Relaxed structures: Ga2PAs

In Ga2PAs, one As atom in 8 (site 2 of 2) was replaced by S or Sn. All runs used one cell of 32 atoms, in which the atoms and the lattice relaxed.

S substituting for As (site 2 of 2) in Ga2PAs (R3m), 1 in 8, relaxed in PBEsol (VASP):
{"group": "R3m", "cell": {"a": 7.863, "c": 38.394}, "sites": [["As", "3a", 0, 0, 0.436], ["As", "9b", 0.0025, 0.5013, 0.1893], ["As", "9b", 0.1677, 0.3354, 0.7697], ["Ga", "3a", 0, 0, 0.0003], ["Ga", "3a", 0, 0, 0.2532], ["Ga", "3a", 0, 0, 0.4994], ["Ga", "3a", 0, 0, 0.7477], ["Ga", "9b", 0.0007, 0.5004, 0], ["Ga", "9b", 0.0032, 0.5016, 0.4998], ["Ga", "9b", 0.167, 0.334, 0.0804], ["Ga", "9b", 0.1671, 0.3342, 0.5865], ["P", "3a", 0, 0, 0.686], ["P", "3a", 0, 0, 0.9387], ["P", "9b", 0.1667, 0.3334, 0.2715], ["P", "9b", 0.1667, 0.3334, 0.0193], ["S", "3a", 0, 0, 0.1889]]}

Sn substituting for As (site 2 of 2) in Ga2PAs (R3m), 1 in 8, spin-polarized, relaxed in PBEsol (VASP):
{"group": "R3m", "cell": {"a": 7.859, "c": 38.896}, "sites": [["As", "3a", 0, 0, 0.4366], ["As", "9b", 0.0037, 0.5019, 0.4353], ["As", "9b", 0.167, 0.334, 0.5224], ["Ga", "3a", 0, 0, 0.0002], ["Ga", "3a", 0, 0, 0.2555], ["Ga", "3a", 0, 0, 0.4998], ["Ga", "3a", 0, 0, 0.7456], ["Ga", "9b", 0.0001, 0.5, 0.253], ["Ga", "9b", 0.0107, 0.5053, 0.4977], ["Ga", "9b", 0.167, 0.334, 0.0805], ["Ga", "9b", 0.1675, 0.335, 0.3337], ["P", "3a", 0, 0, 0.686], ["P", "3a", 0, 0, 0.9391], ["P", "9b", 0.1669, 0.3337, 0.0198], ["P", "9b", 0.1676, 0.3352, 0.2732], ["Sn", "3a", 0, 0, 0.1903]]}
